LiAgPb2Te2F2 (P-4m2)

LiAgPb2Te2F2 was modelled from AgPbTeF (P4/nmm) by replacing 50% of the Ag by Li in an ordered pattern.

Method
VASP relaxed the cell in PBEsol, with PBE PAW potentials (Li_sv, F, Ag, Te, Pb_d), a 520 eV cutoff, Gaussian smearing of 0.02 eV. A copy was also relaxed with the hybrid HSE06 (VASP), the machine-learned potential PET-MAD-S 1.6 and r2SCAN (VASP).

Computing times, on virtual CPUs of a shared Intel Xeon server
Method | k-points | One run
PBEsol (VASP) | 6×6×3 | 2.7 min on 1 CPU
r2SCAN (VASP) | 6×6×3 | 3.7 min on 2 CPUs
HSE06 (VASP) | 4×4×2 | 3.4 min on 16 CPUs
PET-MAD-S 1.6 | n/a | under 1 s on 1 CPU
One run is the wall time to compute the 8-atom cell from scratch, at fixed geometry with those k-points, plus any analysis of its bands, orbitals and charges, which differs between methods. Semilocal runs correct the energies, forces and stresses of HSE06 (VASP) for a coarse k-mesh, and a single run's time leaves them out.

Spin-orbit coupling is left out of the properties listed below, though the crystal holds Pb and Te. The HSE06 k-mesh is coarse, which can put its gap about 0.05 eV off.

Structure
The crystal is tetragonal (P-4m2). Its primitive cell in fractional coordinates:
a, b, c = 4.249, 4.249, 9.559 Å; α, β, γ = 90°, 90°, 90°
F 0 0 0.5
F 0.5 0.5 0.5
Ag 0 0 0
Li 0.5 0.5 0
Te 0 0.5 0.808
Te 0.5 0 0.192
Pb 0 0.5 0.3509
Pb 0.5 0 0.6491

Pb has 4 F at 2.56 Å.

Properties
Property | PBEsol | HSE06 | PET-MAD-S 1.6 | r2SCAN
Band gap (eV) | 0.80 | 1.53 | n/a | 1.18
Formation energy (eV/atom) | −1.150 | −1.239 | −1.311 | −1.310
Volume per atom (Å³) | 21.57 | 22.46 | 22.48 | 22.37
Bulk modulus (GPa) | 54 | n/a | 47 | n/a
Harmonic-mean electron mass (m_e) | 0.240 | n/a | n/a | 0.257
Shear modulus (GPa) | 20 | n/a | 13 | n/a

In PBEsol the gap is indirect; the valence edge is mainly Te p and Ag d; the conduction edge is mainly Pb p and Ag s. LMBJ in the program VASP has no result, as it failed a test of convergence.

Stability
At 0 K, PBEsol finds no imaginary vibration at the zone centre.